Computed properties of SrCu2Al9 (P6/mmm)

This crystal was modelled from SrCo2Al9 (P6/mmm) by replacing Co by Cu.

How was it computed?
The geometry is from r2SCAN (500 eV cutoff) under symmetry constraints. Values from the hybrid HSE06, PBEsol and the machine-learned potential MACE-MPA-0 follow a separate relaxation.

Computing times, on virtual CPUs of a shared AMD EPYC server
Method | k-points | One run
r2SCAN | 5×5×9 | 22 s on 1 CPU
PBEsol | 5×5×9 | 23 s on 1 CPU
r2SCAN+rVV10 | 5×5×9 | 47 s on 2 CPUs
HSE06 | 5×5×9 | 37 s on 6 CPUs
MACE-MPA-0 | n/a | under 1 s on 1 CPU
One run is the wall time to compute the 12-atom cell from scratch, at fixed geometry with those k-points, plus any analysis of its bands, orbitals and charges, which differs between methods.

HSE06 tends to make a metal's bands too wide and its moments too large, so a GGA is often nearer to measurement. The density of states is a broadened average over interpolated bands, and can be 20% or more from the value at the Fermi level itself.

What does the calculation predict?
Property | r2SCAN | HSE06 | PBEsol | MACE-MPA-0
Formation energy (eV/atom) | −0.125 | −0.109 | −0.117 | −0.138
Volume per atom (Å³) | 18.16 | 18.41 | 18.04 | 18.56
Bulk modulus (GPa) | n/a | 71 | 74 | 67
Density of states within 0.4 eV of E_F (states/eV per atom) | 0.38 | 0.35 | 0.41 | n/a
Highest phonon at Γ (cm⁻¹) | n/a | 424 | 434 | 405

It has no band gap in r2SCAN, and the states at the Fermi level are mainly Al p and Al s. It has none in HSE06 either.

What is known of its stability?
At 0 K, PBEsol finds it unstable, with imaginary vibration at the zone centre (down to 63i cm⁻¹).

Where are the atoms?
data_SrCu2Al9
_symmetry_space_group_name_H-M 'P6/mmm'
_symmetry_Int_Tables_number 191
_cell_length_a 8.017
_cell_length_b 8.017
_cell_length_c 3.915
_cell_angle_alpha 90
_cell_angle_beta 90
_cell_angle_gamma 120
loop_
_atom_site_label
_atom_site_fract_x
_atom_site_fract_y
_atom_site_fract_z
Al1 0 0.5 0
Al2 0.2094 0.4189 0.5
Cu1 0.3333 0.6667 0
Sr1 0 0 0